Crystal record: W5MoN6 (R3)

The starting structure is that of WN (P6_3mc), with 1/6 of the W replaced by Mo in one ordered arrangement.

The geometry is from LDA (VASP, 520 eV cutoff) under symmetry constraints. Values from the machine-learned potential MACE-MPA-0 follow a separate relaxation.

Computing times, on virtual CPUs of a shared server
Method | k-points | One run
LDA (VASP) | 7×7×7 | 3.8 min on 2 CPUs
MS2 (VASP) | 7×7×7 | 2.8 min on 12 CPUs
MACE-MPA-0 | n/a | under 1 s on 1 CPU
One run is the wall time to compute the 12-atom cell from scratch, at fixed geometry with those k-points, plus any analysis of its bands, orbitals and charges, which differs between methods.

The density of states is a broadened average over interpolated bands, and can be 20% or more from the value at the Fermi level itself. The k-mesh alone can make changes of about 3% in the density of states, so its trend here is hardly resolved.

Trigonal, R3 (No. 146, hexagonal axes), with a = 4.997 Å, c = 19.038 Å
N 9b (0.3297, 0.3326, 0.3228), 3a (0, 0, 0.8225), 3a (0, 0, 0.1562), 3a (0, 0, 0.4894)
Mo 3a (0, 0, 0.0517)
W 9b (0.3328, 0.3328, 0.2191), 3a (0, 0, 0.7187), 3a (0, 0, 0.3858)

Formation energy (eV/atom): LDA gives −0.441, MACE-MPA-0 gives −0.173
Bulk modulus (GPa): MACE-MPA-0 gives 172
Density of states within 0.4 eV of E_F (states/eV per atom): LDA gives 0.64

At 0 K, MACE-MPA-0 finds no imaginary vibration in a supercell of 48 atoms.